Computed properties of Cs6B2SO5 (Pm)

Cs6B2SO5 was modelled from Tl3BO3 (P63/m) by replacing Tl by Cs, then replacing 16.7% of the O by S in an ordered pattern.

How was it computed?
r2SCAN: meta-GGA DFT (our DFT code), gave the structure
HSE06: hybrid DFT (VASP), at the r2SCAN geometry
PBEsol: plane-wave DFT (our DFT code), relaxed for itself

Computing times, on virtual CPUs of a shared Intel Xeon server
Method | k-points | One run
r2SCAN (our DFT code) | 3×3×7 | 3.8 min on 2 CPUs
PBEsol (our DFT code) | 3×3×7 | 3.5 min on 1 CPU
r2SCAN+D3(BJ) (our DFT code) | 3×3×7 | 2.5 min on 2 CPUs
HSE06 (VASP) | 2×2×4 | not given
One run is the wall time to compute the 14-atom cell from scratch, at fixed geometry with those k-points, plus any analysis of its bands, orbitals and charges, which differs between methods. Semilocal runs correct the energies, forces and stresses of HSE06 (VASP) for a coarse k-mesh, and a single run's time leaves them out.

The formation energy's elemental references include the S8 molecule. The HSE06 k-mesh is coarse, which can put its gap about 0.05 eV off.

Where are the atoms?
data_Cs6B2SO5
_symmetry_space_group_name_H-M 'Pm'
_symmetry_Int_Tables_number 6
_cell_length_a 10.584
_cell_length_b 4.458
_cell_length_c 10.761
_cell_angle_alpha 90
_cell_angle_beta 113.21
_cell_angle_gamma 90
loop_
_atom_site_label
_atom_site_fract_x
_atom_site_fract_y
_atom_site_fract_z
B1 0.3222 0.5 0.6492
B2 0.6781 0 0.3324
S1 0.313 0.5 0.8261
O1 0.6702 0 0.2006
O2 0.5591 0 0.3588
O3 0.4496 0.5 0.6473
O4 0.2015 0.5 0.5391
O5 0.8053 0 0.4411
Cs1 0.6832 0.5 0.5621
Cs2 0.3292 0 0.4359
Cs3 0.0747 0 0.6545
Cs4 0.8953 0.5 0.3096
Cs5 0.4548 0.5 0.1577
Cs6 0.5638 0 0.8855

What does the calculation predict?
Property | r2SCAN | HSE06 | PBEsol
Band gap (eV) | 1.63 | 2.14 | 1.38
Formation energy (eV/atom) | −1.909 | n/a | −1.798
Volume per atom (Å³) | 33.33 | n/a | 32.27
Mean static permittivity | 5.5 | n/a | 6.0
Harmonic-mean electron mass (m_e) | 0.755 | n/a | n/a

In r2SCAN the gap is direct; the valence edge is mainly O p.

What is known of its stability?
At 0 K, r2SCAN finds no imaginary vibration at the zone centre.